Relaxed structures: Al3NO3

One point defect at a time was put into Al3NO3: Al vacancy (next to 1 N and 3 O); N interstitial. The perfect cell has 28 atoms. Its lattice was held, and the atoms relaxed.

A neutral Al vacancy (next to 1 N and 3 O) in Al3NO3 (R-3m), 28-atom cell, spin-polarized, relaxed in PBEsol (Quantum ESPRESSO):
27
Lattice="0 -4.8801 2.8175 0 4.8801 2.8175 -9.3402 -3.2534 0" pbc="T T T"
O -5.772 -0.722 1.25
O -3.502 -2.492 1.318
Al -4.7 -4.078 1.429
Al -0.009 -2.417 1.448
O -8.193 -4.111 1.485
O -1.157 0.863 1.494
Al -4.7 -6.484 2.818
O -8.193 -6.418 2.818
Al -6.951 -4.88 2.818
N -3.553 -4.88 2.818
Al -1.75 -4.88 2.818
O -5.772 -3.437 2.818
N -8.478 -1.627 2.818
Al -2.887 -1.627 2.818
N -1.052 -1.627 2.818
Al -0.009 -0.046 2.818
O -3.502 0.104 2.818
Al -7.514 1.627 2.818
N -5.7 1.627 2.818
Al -2.344 1.627 2.818
O -1.157 3.155 2.818
O -8.193 -4.111 4.15
O -1.157 0.863 4.141
Al -4.7 -4.078 4.206
Al -0.009 -2.417 4.187
O -3.502 -2.492 4.317
O -5.772 -0.722 4.385

A neutral N interstitial in Al3NO3 (R-3m), 28-atom cell, spin-polarized, relaxed in PBEsol (Quantum ESPRESSO):
29
Lattice="0 -4.8801 2.8175 0 4.8801 2.8175 -9.3402 -3.2534 0" pbc="T T T"
O -3.572 -2.44 1.23
O -5.889 -0.737 1.322
Al -9.3 -0.853 1.406
O -8.182 -4.116 1.452
O -1 0.817 1.538
Al -4.799 0.856 1.467
Al -4.708 -6.496 2.805
O -8.155 -6.427 2.805
Al -7.013 -4.867 2.805
Al -1.296 -4.942 2.805
N -3.978 -4.783 2.805
N -2.817 -4.121 2.805
Al -9.278 -3.274 2.805
O -5.949 -3.287 2.805
Al -2.765 -2.029 2.805
N -0.964 -1.678 2.805
N -8.289 -1.615 2.805
Al -6.52 -1.59 2.805
O -3.557 0.077 2.805
Al -2.366 1.518 2.805
Al -7.514 1.636 2.805
N -5.75 1.685 2.805
O -1.138 3.069 2.805
O -1 0.817 4.073
Al -4.799 0.856 4.143
O -8.182 -4.116 4.159
Al -9.3 -0.853 4.205
O -5.889 -0.737 4.288
O -3.572 -2.44 4.381
